Relaxed structures: YAg9Bi2

One point defect at a time was put into YAg9Bi2: Ag vacancy (site 3 of 3); Bi vacancy; Ag-on-Bi antisite. The perfect cell has 36 atoms. Its lattice was held, and the atoms relaxed.

YAg9Bi2 (P-1), relaxed in r2SCAN:
{"group": "P-1", "cell": {"a": 5.644, "b": 5.645, "c": 9.712, "alpha": 73.11, "beta": 90.0, "gamma": 60.0}, "sites": [["Ag", "1f", 0.5, 0, 0.5], ["Ag", "2i", 0.0812, 0.3353, 0.2485], ["Ag", "2i", 0.3325, 0.3338, 0.9989], ["Ag", "2i", 0.4164, 0.1671, 0.7516], ["Ag", "2i", 0.4164, 0.6644, 0.7519], ["Bi", "2i", 0.1285, 0.7427, 0.386], ["Y", "1a", 0, 0, 0]]}

YAg9Bi2 (P-1), relaxed in PBEsol:
{"group": "P-1", "cell": {"a": 5.548, "b": 5.548, "c": 9.603, "alpha": 73.22, "beta": 90.0, "gamma": 60.0}, "sites": [["Ag", "1f", 0.5, 0, 0.5], ["Ag", "2i", 0.0808, 0.3348, 0.2495], ["Ag", "2i", 0.3337, 0.3332, 0], ["Ag", "2i", 0.4154, 0.6653, 0.7503], ["Ag", "2i", 0.4154, 0.1689, 0.7504], ["Bi", "2i", 0.14, 0.72, 0.4201], ["Y", "1a", 0, 0, 0]]}

A neutral Ag vacancy (site 3 of 3) in YAg9Bi2 (P-1), 36-atom cell, relaxed in r2SCAN:
35
Lattice="2.8231 -1.6289 -9.1491 -8.4677 -4.8888 0.0008 -8.4672 4.888 0.0004" pbc="T T T"
Y -5.573 -6.445 -9.063
Y -8.494 -1.728 -9.063
Y -2.842 -1.618 -9.14
Ag -7.068 -4.075 -6.942
Ag -4.211 -4.053 -6.936
Ag -11.294 -1.618 -6.941
Ag -5.669 -1.609 -6.914
Ag 0.017 -1.634 -6.864
Ag -9.865 0.803 -6.865
Ag -4.262 0.826 -6.915
Ag -1.418 0.786 -6.936
Ag -7.067 0.821 -6.743
Bi -8.487 -1.674 -5.607
Bi -14.083 -1.59 -5.607
Bi -2.848 -1.614 -5.614
Ag -5.658 -3.294 -4.607
Ag -11.266 -3.23 -4.606
Ag -8.724 1.777 -4.467
Bi -8.415 -4.912 -3.417
Bi -11.244 -0.034 -3.417
Bi -5.668 0.013 -3.448
Ag -9.85 -2.475 -2.27
Ag -4.108 -2.484 -2.331
Ag -7.018 -2.406 -2.294
Ag -2.726 -0.09 -2.332
Ag -14.071 -0.01 -2.27
Ag -8.534 0.057 -2.26
Ag -4.248 2.391 -2.295
Ag -7.139 2.473 -2.259
Ag -8.451 -1.6 -0.051
Ag -5.662 3.23 -0.051
Ag -5.554 -3.208 -0.031
Ag -2.822 1.524 -0.031
Ag -8.616 1.715 -0.019
Ag -11.184 3.198 -0.05

A neutral Ag vacancy (site 3 of 3) in YAg9Bi2 (P-1), 36-atom cell, relaxed in PBEsol:
35
Lattice="2.7747 -1.601 -9.0535 -8.3224 -4.8049 0.0008 -8.322 4.8042 0.0004" pbc="T T T"
Y -5.465 -6.316 -8.967
Y -8.358 -1.718 -8.966
Ag -6.947 -4.014 -6.821
Ag -4.139 -3.989 -6.848
Ag -11.093 -1.586 -6.82
Ag -5.567 -1.58 -6.827
Ag 0.008 -1.598 -6.758
Ag -9.708 0.793 -6.758
Ag -4.189 0.807 -6.828
Ag -1.388 0.775 -6.848
Ag -6.942 0.805 -6.658
Bi -13.836 -1.58 -5.291
Bi -8.324 -1.641 -5.291
Bi -2.822 -1.573 -5.263
Ag -5.522 -3.199 -4.54
Ag -2.765 1.577 -4.54
Ag -8.545 1.73 -4.41
Bi -8.259 -4.786 -3.748
Bi -11.081 -0.065 -3.748
Bi -5.616 0.039 -3.743
Ag -3.971 -2.484 -2.303
Ag -9.68 -2.425 -2.261
Ag -6.872 -2.319 -2.261
Ag -2.607 -0.125 -2.303
Ag -13.836 -0.015 -2.262
Ag -4.201 2.305 -2.262
Ag -8.43 0.057 -2.233
Ag -7.039 2.467 -2.233
Y -5.596 0.027 -0.109
Ag -8.324 -1.577 -0.031
Ag -2.763 1.487 -0.031
Ag -13.766 1.648 -0.03
Ag -8.47 1.686 -0.018
Ag -11.027 3.163 -0.003
Ag -5.57 3.192 -0.032

A neutral Bi vacancy in YAg9Bi2 (P-1), 36-atom cell, relaxed in r2SCAN:
35
Lattice="2.8231 -1.6289 -9.1491 -8.4677 -4.8888 0.0008 -8.4672 4.888 0.0004" pbc="T T T"
Ag -2.949 -4.931 -9.099
Ag -5.686 -3.431 -9.094
Ag 0.129 -3.136 -9.094
Ag 0.118 -0.068 -9.072
Ag -5.671 0.131 -9.098
Ag -2.894 1.672 -9.113
Ag -5.657 -1.637 -6.951
Ag -9.877 0.829 -6.951
Ag -1.401 0.81 -6.888
Ag -4.242 -4.127 -6.783
Ag -11.31 -1.619 -6.825
Ag -7.014 0.849 -6.783
Ag -4.253 0.827 -6.827
Ag -7.032 -4.121 -6.716
Ag 0.054 -1.625 -6.717
Bi -8.477 -1.624 -5.664
Bi -2.832 -1.623 -5.668
Ag -2.887 1.666 -4.553
Ag -5.521 -3.107 -4.518
Ag -8.537 1.447 -4.518
Bi 0.165 -0.096 -3.831
Bi -11.411 -0.064 -3.723
Bi -5.649 0.136 -3.722
Ag -9.841 -2.473 -2.323
Ag -7.05 -2.37 -2.298
Ag -14.099 0.005 -2.294
Ag -2.779 -0.019 -2.324
Ag -9.94 2.4 -2.298
Ag -7.054 2.43 -2.294
Ag -4.251 -2.387 -2.082
Ag -8.526 -0.015 -2.082
Ag -4.216 2.435 -2.123
Y 0.023 -0.013 -0.419
Y -5.698 -0.02 -0.169
Y -11.299 0.055 -0.167

A neutral Bi vacancy in YAg9Bi2 (P-1), 36-atom cell, relaxed in PBEsol:
35
Lattice="2.7747 -1.601 -9.0535 -8.3224 -4.8049 0.0008 -8.322 4.8042 0.0004" pbc="T T T"
Ag -2.805 -4.79 -9.034
Ag -5.561 -3.25 -9.026
Ag 0.035 -3.167 -9.026
Ag -5.575 0.019 -9.034
Ag 0.061 -0.034 -9.041
Ag -2.787 1.61 -9.031
Ag -9.691 -4.004 -6.802
Ag -4.15 -4.007 -6.755
Ag -11.104 -1.588 -6.78
Ag -5.557 -1.593 -6.794
Ag -9.711 0.789 -6.795
Ag -6.917 0.809 -6.755
Ag -4.167 0.787 -6.782
Ag -6.938 -4.019 -6.744
Ag -0.005 -1.59 -6.745
Bi -8.328 -1.611 -5.154
Bi -2.769 -1.591 -5.157
Ag -5.529 -3.176 -4.502
Ag -8.336 1.572 -4.503
Ag -2.796 1.614 -4.531
Bi -11.251 -0.079 -3.9
Bi 0.164 -0.095 -3.922
Bi -5.557 0.173 -3.9
Ag -9.645 -2.464 -2.291
Ag -6.912 -2.303 -2.268
Ag -2.692 -0.025 -2.292
Ag -9.782 2.335 -2.268
Ag -12.475 -2.406 -2.206
Ag -4.186 -2.319 -2.219
Ag -13.87 0.004 -2.233
Ag -8.411 -0.02 -2.219
Ag -6.938 2.398 -2.233
Y 0.019 -0.011 -0.168
Y -11.095 0.011 -0.081
Y -5.557 -0.007 -0.082

A neutral Ag-on-Bi antisite in YAg9Bi2 (P-1), 36-atom cell, relaxed in r2SCAN:
36
Lattice="2.8231 -1.6289 -9.1491 -8.4677 -4.8888 0.0008 -8.4672 4.888 0.0004" pbc="T T T"
Ag -2.791 -4.832 -9.105
Ag -5.668 -3.254 -9.142
Ag -0.016 -3.239 -9.142
Ag -5.677 -0.055 -9.103
Ag 0.015 -0.01 -9.114
Ag -2.784 1.608 -9.069
Ag -4.25 -4.105 -6.866
Ag -11.337 -1.602 -6.853
Ag -7.034 0.847 -6.865
Ag -4.28 0.843 -6.853
Ag -9.868 -4.079 -6.765
Ag -7.046 -4.116 -6.848
Ag -5.655 -1.635 -6.787
Ag 0.042 -1.615 -6.846
Ag -9.878 0.829 -6.79
Ag -14.112 -1.628 -5.894
Bi -8.476 -1.617 -5.616
Bi -2.837 -1.627 -5.615
Ag -11.442 -3.17 -4.555
Ag -5.641 -3.437 -4.538
Ag -8.315 1.711 -4.538
Bi -11.384 -0.056 -3.669
Bi 0.11 -0.064 -3.671
Bi -5.644 0.11 -3.669
Ag -9.84 -2.485 -2.302
Ag -7.041 -2.405 -2.272
Ag -4.24 -2.402 -2.281
Ag -8.509 -0.017 -2.28
Ag -2.769 -0.015 -2.306
Ag -9.905 2.411 -2.269
Ag -14.114 -0.007 -2.165
Ag -7.052 2.447 -2.166
Ag -4.238 2.447 -2.192
Y -11.291 0.026 -0.115
Y -5.669 -0.013 -0.12
Y -8.442 4.873 -0.007

A neutral Ag-on-Bi antisite in YAg9Bi2 (P-1), 36-atom cell, relaxed in PBEsol:
36
Lattice="2.7747 -1.601 -9.0535 -8.3224 -4.8049 0.0008 -8.322 4.8042 0.0004" pbc="T T T"
Ag -2.763 -4.765 -9.051
Ag -5.576 -0.031 -9.051
Y -8.328 -1.591 -9.037
Y -2.786 -1.601 -9.036
Ag -2.752 1.589 -9.024
Y -5.533 3.194 -8.816
Ag -6.928 -4.04 -6.785
Ag -4.166 -4.033 -6.788
Ag -11.125 -1.584 -6.791
Ag -5.549 -1.596 -6.752
Ag 0.037 -1.589 -6.785
Ag -9.714 0.8 -6.753
Ag -6.912 0.818 -6.788
Ag -4.191 0.818 -6.791
Ag -1.369 0.79 -6.754
Ag -5.543 3.2 -5.496
Bi -8.325 -1.599 -5.217
Bi -2.776 -1.603 -5.219
Ag -5.552 -3.305 -4.515
Ag -2.85 1.646 -4.532
Ag -8.235 1.656 -4.515
Bi -11.221 -0.066 -3.885
Bi 0.127 -0.073 -3.888
Bi -5.553 0.146 -3.88
Ag -9.663 -2.447 -2.292
Ag -6.92 -2.339 -2.277
Ag -4.173 -2.347 -2.285
Ag -8.384 -0.018 -2.285
Ag -2.721 -0.018 -2.293
Ag -9.752 2.363 -2.276
Ag -12.49 -2.393 -2.239
Ag -13.876 -0.007 -2.208
Ag -6.93 2.406 -2.208
Ag -8.332 -1.597 -0.001
Ag -2.782 -1.595 -0.001
Ag -2.757 1.591 -0.01
